Trigonal GaSb2BAs4 from first principles

This crystal was modelled from GaAl2BP4 (P3m1; itself made from GaP by substitution) by replacing P by As, then replacing Al by Sb.

Method
r2SCAN: meta-GGA DFT (our DFT code), gave the structure
PBEsol: plane-wave DFT (our DFT code), relaxed for itself
PET-OMAD-S: machine-learned potential, relaxed for itself

Computing times, on virtual CPUs of a shared AMD EPYC server
Method | k-points | One run
r2SCAN (our DFT code) | 11×11×3 | 2 min on 1 CPU
r2SCAN (VASP) | 11×11×3 | not given
PBEsol (our DFT code) | 11×11×3 | 67 s on 1 CPU
r2SCAN+D3(BJ) (GPAW) | 11×11×3 | not given
r2SCAN-L (VASP) | 11×11×3 | not given
HSE06 (our DFT code) | 10×10×3 | 2.4 min on 8 CPUs
PET-OMAD-S | n/a | under 1 s on 1 CPU
One run is the wall time to compute the 8-atom cell from scratch, at fixed geometry with those k-points, plus any analysis of its bands, orbitals and charges, which differs between methods.

The cell's proportions changed by 25% as it relaxed. A machine-learned potential finds that this structure, once disturbed, distorts and gains at least 40 meV per atom. The density of states is a broadened average over interpolated bands, and can be 20% or more from the value at the Fermi level itself.

Structure
data_GaSb2BAs4
_symmetry_space_group_name_H-M 'P3m1'
_symmetry_Int_Tables_number 156
_cell_length_a 3.775
_cell_length_b 3.775
_cell_length_c 16.468
_cell_angle_alpha 90
_cell_angle_beta 90
_cell_angle_gamma 120
loop_
_atom_site_label
_atom_site_fract_x
_atom_site_fract_y
_atom_site_fract_z
B1 0 0 0.5355
Sb1 0.3333 0.6667 0.2913
Sb2 0 0 0.9667
As1 0.3333 0.6667 0.4975
As2 0 0 0.1992
As3 0.3333 0.6667 0.8733
As4 0 0 0.6641
Ga1 0.3333 0.6667 0.7204

Properties
Property | Method and value
Formation energy (eV/atom) | r2SCAN gives 0.171, PBEsol gives 0.225, PET-OMAD-S gives 0.227
Volume per atom (Å³) | r2SCAN gives 25.40, PBEsol gives 23.60, PET-OMAD-S gives 24.13
Density of states at E_F (states/eV per atom) | r2SCAN gives 0.38, PBEsol gives 0.38
Highest phonon at Γ (cm⁻¹) | r2SCAN gives 532, PBEsol gives 558, PET-OMAD-S gives 545

It has no band gap in r2SCAN. It has none in HSE06 either.

Stability
At 0 K, r2SCAN finds it unstable, with imaginary vibration at the zone centre (down to 28i cm⁻¹). In r2SCAN it is unstable against its elements.